Relaxed structures: CdSc2SnO6

In CdSc2SnO6 at 9 GPa, every Sc atom was replaced by Al or Ga. Each began in the structure of CdSc2SnO6, and the atoms and the lattice relaxed at 9 GPa within its symmetry.

CdSc2SnO6 (P-6m2), at 9 GPa, relaxed in LDA (VASP):
{"group": "P-6m2", "cell": {"a": 3.473, "c": 11.553}, "sites": [["Cd", "1c", "1/3", "2/3", 0], ["O", "1a", 0, 0, 0], ["O", "1b", 0, 0, 0.5], ["O", "2h", "1/3", "2/3", 0.1935], ["O", "2i", "2/3", "1/3", 0.3324], ["Sc", "2g", 0, 0, 0.2346], ["Sn", "1f", "2/3", "1/3", 0.5]]}

CdSc2SnO6 (P-6m2), at 9 GPa, relaxed in PBE (our DFT code):
{"group": "P-6m2", "cell": {"a": 3.512, "c": 11.915}, "sites": [["Cd", "1c", "1/3", "2/3", 0], ["O", "1a", 0, 0, 0], ["O", "1b", 0, 0, 0.5], ["O", "2h", "1/3", "2/3", 0.1939], ["O", "2i", "2/3", "1/3", 0.3353], ["Sc", "2g", 0, 0, 0.2369], ["Sn", "1f", "2/3", "1/3", 0.5]]}

CdAl2SnO6 (P-6m2), at 9 GPa, relaxed in r2SCAN (our DFT code):
{"group": "P-6m2", "cell": {"a": 3.321, "c": 12.051}, "sites": [["Al", "2g", 0, 0, 0.2443], ["Cd", "1c", "1/3", "2/3", 0], ["O", "1a", 0, 0, 0], ["O", "1b", 0, 0, 0.5], ["O", "2h", "1/3", "2/3", 0.1987], ["O", "2i", "2/3", "1/3", 0.3348], ["Sn", "1f", "2/3", "1/3", 0.5]]}

CdAl2SnO6 (P-6m2), at 9 GPa, relaxed in LDA (VASP):
{"group": "P-6m2", "cell": {"a": 3.317, "c": 11.825}, "sites": [["Al", "2g", 0, 0, 0.2427], ["Cd", "1c", "1/3", "2/3", 0], ["O", "1a", 0, 0, 0], ["O", "1b", 0, 0, 0.5], ["O", "2h", "1/3", "2/3", 0.1975], ["O", "2i", "2/3", "1/3", 0.3318], ["Sn", "1f", "2/3", "1/3", 0.5]]}

CdAl2SnO6 (P-6m2), at 9 GPa, relaxed in PBE (our DFT code):
{"group": "P-6m2", "cell": {"a": 3.352, "c": 12.156}, "sites": [["Al", "2g", 0, 0, 0.2451], ["Cd", "1c", "1/3", "2/3", 0], ["O", "1a", 0, 0, 0], ["O", "1b", 0, 0, 0.5], ["O", "2h", "1/3", "2/3", 0.1989], ["O", "2i", "2/3", "1/3", 0.3343], ["Sn", "1f", "2/3", "1/3", 0.5]]}

CdGa2SnO6 (P-6m2), at 9 GPa, relaxed in r2SCAN (our DFT code):
{"group": "P-6m2", "cell": {"a": 3.37, "c": 12.075}, "sites": [["Cd", "1c", "1/3", "2/3", 0], ["Ga", "2g", 0, 0, 0.243], ["O", "1a", 0, 0, 0], ["O", "1b", 0, 0, 0.5], ["O", "2h", "1/3", "2/3", 0.1962], ["O", "2i", "2/3", "1/3", 0.3364], ["Sn", "1f", "2/3", "1/3", 0.5]]}

CdGa2SnO6 (P-6m2), at 9 GPa, relaxed in LDA (VASP):
{"group": "P-6m2", "cell": {"a": 3.36, "c": 11.879}, "sites": [["Cd", "1c", "1/3", "2/3", 0], ["Ga", "2g", 0, 0, 0.2421], ["O", "1a", 0, 0, 0], ["O", "1b", 0, 0, 0.5], ["O", "2h", "1/3", "2/3", 0.1949], ["O", "2i", "2/3", "1/3", 0.3335], ["Sn", "1f", "2/3", "1/3", 0.5]]}

CdGa2SnO6 (P-6m2), at 9 GPa, relaxed in PBE (our DFT code):
{"group": "P-6m2", "cell": {"a": 3.407, "c": 12.224}, "sites": [["Cd", "1c", "1/3", "2/3", 0], ["Ga", "2g", 0, 0, 0.2442], ["O", "1a", 0, 0, 0], ["O", "1b", 0, 0, 0.5], ["O", "2h", "1/3", "2/3", 0.1958], ["O", "2i", "2/3", "1/3", 0.3365], ["Sn", "1f", "2/3", "1/3", 0.5]]}
